Relaxed structures: ZnO

One point defect at a time was put into ZnO: O vacancy; O interstitial. The perfect cell has 24 atoms. Its lattice was held, and the atoms relaxed.

ZnO (Pm-3n), relaxed in r2SCAN (VASP):
{"group": "Pm-3n", "cell": {"a": 5.593}, "sites": [["O", "6d", 0, 0.25, 0.5], ["Zn", "6c", 0, 0.5, 0.25]]}

ZnO (Pm-3n), relaxed in PBEsol (VASP):
{"group": "Pm-3n", "cell": {"a": 5.591}, "sites": [["O", "6d", 0, 0.25, 0.5], ["Zn", "6c", 0, 0.5, 0.25]]}

ZnO (Pm-3n), relaxed in LDA (SIESTA):
{"group": "Pm-3n", "cell": {"a": 5.508}, "sites": [["O", "6d", 0, 0.25, 0.5], ["Zn", "6c", 0, 0.5, 0.25]]}

A neutral O vacancy in ZnO (Pm-3n), 24-atom cell, relaxed in r2SCAN (VASP):
{"group": "I-42m", "cell": {"a": 7.91, "c": 11.186}, "sites": [["O", "2a", 0, 0, 0], ["O", "4e", 0, 0, 0.2539], ["O", "16j", 0.121, 0.3682, 0.6241], ["Zn", "4c", 0, 0.5, 0], ["Zn", "4d", 0, 0.5, 0.25], ["Zn", "8i", 0.1163, 0.1163, 0.6097], ["Zn", "8i", 0.1267, 0.1267, 0.1275]]}

A neutral O vacancy in ZnO (Pm-3n), 24-atom cell, relaxed in PBEsol (VASP):
{"group": "I-42m", "cell": {"a": 7.907, "c": 11.182}, "sites": [["O", "2a", 0, 0, 0], ["O", "4e", 0, 0, 0.2535], ["O", "16j", 0.1209, 0.368, 0.624], ["Zn", "4c", 0, 0.5, 0], ["Zn", "4d", 0, 0.5, 0.25], ["Zn", "8i", 0.1161, 0.1161, 0.6098], ["Zn", "8i", 0.1268, 0.1268, 0.1272]]}

A neutral O interstitial in ZnO (Pm-3n), 24-atom cell, relaxed in r2SCAN (VASP):
25
Lattice="5.593 0 5.593 0 5.593 5.593 0 -5.593 5.593" pbc="T T T"
Zn 1.329 -0.022 2.804
O 2.712 -0.054 4.195
Zn 2.742 -1.431 5.594
Zn 2.742 1.342 5.594
O 1.342 2.739 5.564
O 1.375 -2.813 5.703
O 2.767 -0.054 6.993
O 5.538 -1.435 8.387
Zn 1.446 -0.263 8.437
Zn 4.152 -0.024 8.382
O 5.536 1.342 8.388
O 0.475 1.342 8.921
O 2.851 -0.096 9.821
Zn 5.545 2.707 9.774
Zn 5.584 -2.645 9.892
O 4.106 2.778 11.075
O 4.141 -2.854 11.212
Zn 2.742 -1.477 11.188
Zn 2.739 1.342 11.185
Zn 5.493 2.944 12.478
Zn 5.53 -2.884 12.597
O 2.63 -0.093 12.551
O 5.007 1.342 13.452
Zn 4.032 -0.259 13.939
O 5.535 -1.474 13.983

A neutral O interstitial in ZnO (Pm-3n), 24-atom cell, relaxed in PBEsol (VASP):
25
Lattice="5.5909 0 5.5909 0 5.5909 5.5909 0 -5.5909 5.5909" pbc="T T T"
Zn 1.329 -0.024 2.804
O 2.714 -0.054 4.191
Zn 2.739 -1.429 5.591
Zn 2.74 1.342 5.591
O 1.34 2.737 5.566
O 1.377 -2.814 5.703
O 2.765 -0.054 6.99
O 5.535 -1.435 8.387
Zn 1.447 -0.259 8.438
Zn 4.15 -0.025 8.378
O 5.535 1.342 8.386
O 0.472 1.342 8.914
O 2.851 -0.093 9.819
Zn 5.543 2.708 9.771
Zn 5.587 -2.648 9.889
O 4.102 2.778 11.07
O 4.139 -2.853 11.207
Zn 2.739 -1.479 11.182
Zn 2.74 1.342 11.182
O 2.628 -0.094 12.544
Zn 5.483 2.943 12.475
Zn 5.527 -2.883 12.593
O 5.007 1.342 13.449
Zn 4.032 -0.259 13.926
O 5.535 -1.473 13.977

A neutral O interstitial in ZnO (Pm-3n), 24-atom cell, relaxed in LDA (SIESTA):
25
Lattice="5.508 0 5.508 0 5.508 5.508 0 -5.508 5.508" pbc="T T T"
Zn 1.312 -0.02 2.763
O 2.673 -0.052 4.133
Zn 2.699 -1.412 5.508
Zn 2.699 1.322 5.508
O 1.323 2.696 5.482
O 1.353 -2.773 5.613
O 2.725 -0.053 6.883
O 5.453 -1.405 8.262
Zn 1.419 -0.26 8.298
Zn 4.086 -0.02 8.253
O 5.453 1.322 8.262
O 0.472 1.322 8.789
Zn 5.462 2.664 9.629
Zn 5.489 -2.604 9.736
O 2.804 -0.091 9.67
O 4.045 2.735 10.911
O 4.074 -2.811 11.042
Zn 2.698 -1.453 11.016
Zn 2.699 1.322 11.016
Zn 5.417 2.904 12.296
Zn 5.444 -2.844 12.403
O 2.594 -0.091 12.362
O 4.926 1.322 13.243
Zn 3.979 -0.26 13.734
O 5.453 -1.459 13.77
